Relaxed structures: SrHfO3

Biaxial strain was applied to SrHfO3 in the (0001) plane. Positive strain is tensile. The atoms and the rest of the lattice relaxed, so that the only stress is the imposed one.

SrHfO3 (R-3), -1% biaxial strain in the (0001) plane, relaxed in r2SCAN:
{"group": "R-3", "cell": {"a": 5.591, "c": 16.211}, "sites": [["Hf", "6c", 0, 0, 0.3451], ["O", "18f", 0.0151, 0.6096, 0.9265], ["Sr", "6c", 0, 0, 0.1347]]}

SrHfO3 (R-3), -1% biaxial strain in the (0001) plane, relaxed in PBEsol:
{"group": "R-3", "cell": {"a": 5.57, "c": 16.081}, "sites": [["Hf", "6c", 0, 0, 0.3454], ["O", "18f", 0.0159, 0.61, 0.9259], ["Sr", "6c", 0, 0, 0.1344]]}

SrHfO3 (R-3), +1% biaxial strain in the (0001) plane, relaxed in r2SCAN:
{"group": "R-3", "cell": {"a": 5.704, "c": 15.926}, "sites": [["Hf", "6c", 0, 0, 0.3461], ["O", "18f", 0.0155, 0.4064, 0.9264], ["Sr", "6c", 0, 0, 0.1333]]}

SrHfO3 (R-3), +1% biaxial strain in the (0001) plane, relaxed in PBEsol:
{"group": "R-3", "cell": {"a": 5.683, "c": 15.793}, "sites": [["Hf", "6c", 0, 0, 0.3463], ["O", "18f", 0.0163, 0.6096, 0.9258], ["Sr", "6c", 0, 0, 0.1331]]}

SrHfO3 (R-3), +2% biaxial strain in the (0001) plane, relaxed in r2SCAN:
{"group": "R-3", "cell": {"a": 5.761, "c": 15.792}, "sites": [["Hf", "6c", 0, 0, 0.3465], ["O", "18f", 0.0156, 0.4066, 0.9264], ["Sr", "6c", 0, 0, 0.1326]]}

SrHfO3 (R-3), +2% biaxial strain in the (0001) plane, relaxed in PBEsol:
{"group": "R-3", "cell": {"a": 5.739, "c": 15.657}, "sites": [["Hf", "6c", 0, 0, 0.3468], ["O", "18f", 0.0165, 0.6096, 0.9258], ["Sr", "6c", 0, 0, 0.1325]]}

SrHfO3 (R-3), +2% biaxial strain in the (0001) plane, other dimensions held, relaxed in r2SCAN:
{"group": "R-3", "cell": {"a": 5.761, "c": 16.067}, "sites": [["Hf", "6c", 0, 0, 0.3458], ["O", "18f", 0.0151, 0.406, 0.9272], ["Sr", "6c", 0, 0, 0.1333]]}

SrHfO3 (R-3), +2% biaxial strain in the (0001) plane, other dimensions held, relaxed in PBEsol:
{"group": "R-3", "cell": {"a": 5.739, "c": 15.934}, "sites": [["Hf", "6c", 0, 0, 0.346], ["O", "18f", 0.0159, 0.6097, 0.9266], ["Sr", "6c", 0, 0, 0.1332]]}
